Relaxed structures: HfZrN2O

Hydrostatic pressure was applied to HfZrN2O. The atoms and the lattice relaxed at each pressure.

HfZrN2O (I4mm), relaxed in MS0 (VASP):
{"group": "I4mm", "cell": {"a": 3.986, "c": 10.931}, "sites": [["Hf", "2a", 0, 0, 0.0047], ["N", "4b", 0, 0.5, 0.0744], ["O", "2a", 0, 0, 0.8281], ["Zr", "2a", 0, 0, 0.6489]]}

HfZrN2O (I4mm), at 3 GPa, relaxed in r2SCAN (our DFT code):
{"group": "I4mm", "cell": {"a": 3.973, "c": 10.913}, "sites": [["Hf", "2a", 0, 0, 0.9959], ["N", "4b", 0, 0.5, 0.0659], ["O", "2a", 0, 0, 0.8187], ["Zr", "2a", 0, 0, 0.6398]]}

HfZrN2O (I4mm), at 3 GPa, relaxed in PBEsol (our DFT code):
{"group": "I4mm", "cell": {"a": 3.954, "c": 10.88}, "sites": [["Hf", "2a", 0, 0, 0.0048], ["N", "4b", 0, 0.5, 0.0749], ["O", "2a", 0, 0, 0.8273], ["Zr", "2a", 0, 0, 0.6486]]}

HfZrN2O (I4mm), at 3 GPa, relaxed in MS0 (VASP):
{"group": "I4mm", "cell": {"a": 3.958, "c": 10.891}, "sites": [["Hf", "2a", 0, 0, 0.0045], ["N", "4b", 0, 0.5, 0.0744], ["O", "2a", 0, 0, 0.828], ["Zr", "2a", 0, 0, 0.6491]]}

HfZrN2O (I4mm), at 6 GPa, relaxed in r2SCAN (our DFT code):
{"group": "I4mm", "cell": {"a": 3.946, "c": 10.877}, "sites": [["Hf", "2a", 0, 0, 0.9957], ["N", "4b", 0, 0.5, 0.0659], ["O", "2a", 0, 0, 0.8187], ["Zr", "2a", 0, 0, 0.6401]]}

HfZrN2O (I4mm), at 6 GPa, relaxed in PBEsol (our DFT code):
{"group": "I4mm", "cell": {"a": 3.927, "c": 10.846}, "sites": [["Hf", "2a", 0, 0, 0.9957], ["N", "4b", 0, 0.5, 0.066], ["O", "2a", 0, 0, 0.8185], ["Zr", "2a", 0, 0, 0.64]]}

HfZrN2O (I4mm), at 6 GPa, relaxed in MS0 (VASP):
{"group": "I4mm", "cell": {"a": 3.932, "c": 10.856}, "sites": [["Hf", "2a", 0, 0, 0.9955], ["N", "4b", 0, 0.5, 0.0656], ["O", "2a", 0, 0, 0.8191], ["Zr", "2a", 0, 0, 0.6405]]}

HfZrN2O (I4mm), at 9 GPa, relaxed in r2SCAN (our DFT code):
{"group": "I4mm", "cell": {"a": 3.92, "c": 10.846}, "sites": [["Hf", "2a", 0, 0, 0.9954], ["N", "4b", 0, 0.5, 0.0659], ["O", "2a", 0, 0, 0.8187], ["Zr", "2a", 0, 0, 0.6404]]}

HfZrN2O (I4mm), at 9 GPa, relaxed in PBEsol (our DFT code):
{"group": "I4mm", "cell": {"a": 3.9, "c": 10.817}, "sites": [["Hf", "2a", 0, 0, 0.9954], ["N", "4b", 0, 0.5, 0.066], ["O", "2a", 0, 0, 0.8185], ["Zr", "2a", 0, 0, 0.6403]]}

HfZrN2O (I4mm), at 9 GPa, relaxed in MS0 (VASP):
{"group": "I4mm", "cell": {"a": 3.907, "c": 10.826}, "sites": [["Hf", "2a", 0, 0, 0.0041], ["N", "4b", 0, 0.5, 0.0744], ["O", "2a", 0, 0, 0.8279], ["Zr", "2a", 0, 0, 0.6496]]}

HfZrN2O (I4mm), at 12 GPa, relaxed in r2SCAN (our DFT code):
{"group": "I4mm", "cell": {"a": 3.896, "c": 10.819}, "sites": [["Hf", "2a", 0, 0, 0.9952], ["N", "4b", 0, 0.5, 0.0659], ["O", "2a", 0, 0, 0.8187], ["Zr", "2a", 0, 0, 0.6407]]}

HfZrN2O (I4mm), at 12 GPa, relaxed in PBEsol (our DFT code):
{"group": "I4mm", "cell": {"a": 3.875, "c": 10.793}, "sites": [["Hf", "2a", 0, 0, 0.9951], ["N", "4b", 0, 0.5, 0.066], ["O", "2a", 0, 0, 0.8185], ["Zr", "2a", 0, 0, 0.6407]]}

HfZrN2O (I4mm), at 12 GPa, relaxed in MS0 (VASP):
{"group": "I4mm", "cell": {"a": 3.883, "c": 10.8}, "sites": [["Hf", "2a", 0, 0, 0.995], ["N", "4b", 0, 0.5, 0.0656], ["O", "2a", 0, 0, 0.819], ["Zr", "2a", 0, 0, 0.6411]]}
